Orthorhombic Sr2SbVO6 from first principles

This crystal was modelled from Ba2SbVO6 (Pm; itself made from BaSeO3 by substitution) by replacing Ba by Sr.

The geometry is from PBEsol (our DFT code, 420 eV cutoff) under symmetry constraints. Single-point runs followed with LDA+U (VASP; U = 4 eV on V d) and r2SCAN (our DFT code). Values from the machine-learned potential PET-OMat-S follow a separate relaxation.

Computing times, on virtual CPUs of a shared Intel Xeon (Granite Rapids) server
Method | k-points | One run
PBEsol (our DFT code) | 8×5×5 | 3 min on 2 CPUs
LDA+U (VASP) | 8×5×5 | not given
r2SCAN (our DFT code) | 8×5×5 | 4.8 min on 2 CPUs
HSEsol (our DFT code) | 5×3×3 | 10 min on 2 CPUs
PET-OMat-S | n/a | under 1 s on 1 CPU
One run is the wall time to compute the 10-atom cell from scratch, at fixed geometry with those k-points, plus any analysis of its bands, orbitals and charges, which differs between methods.

A machine-learned potential finds that this structure, once disturbed, distorts and gains at least 5 meV per atom. The density of states is a broadened average over interpolated bands, and can be 20% or more from the value at the Fermi level itself. Bulk Sr2SbVO6 was computed with parallel spins. At its relaxed geometry under PBEsol, the lower of two antiparallel starts ends within 15 meV per magnetic atom, so the true order is left open.

The crystal is orthorhombic, Amm2 (No. 38), with a = 6.114 Å, b = 3.713 Å, c = 13.497 Å. Its sites are O 4c (0.268, 0, 0.1663), 4c (0.223, 0, 0.8469), 2b (1/2, 0, 0.5136), 2a (0, 0, 0.4679); V 2a (0, 0, 0.9234); Sb 2b (1/2, 0, 0.0684); Sr 2b (1/2, 0, 0.3256), 2a (0, 0, 0.6747).

Property | Method and value
Formation energy (eV/atom) | PBEsol gives −2.331
Spin moment per atom (μB) | PBEsol gives 0.07, LDA+U gives 0.08, r2SCAN gives 0.08
Volume per atom (Å³) | PBEsol gives 15.32, PET-OMat-S gives 16.18
Bulk modulus (GPa) | PET-OMat-S gives 70
Density of states within 0.4 eV of E_F (states/eV per atom) | PBEsol gives 0.25, LDA+U gives 0.09, r2SCAN gives 0.17

It has no band gap in PBEsol, and the states at the Fermi level are mainly V d.

At 0 K, PET-OMat-S finds it unstable, with imaginary vibration in a supercell of 40 atoms (down to 257i cm⁻¹).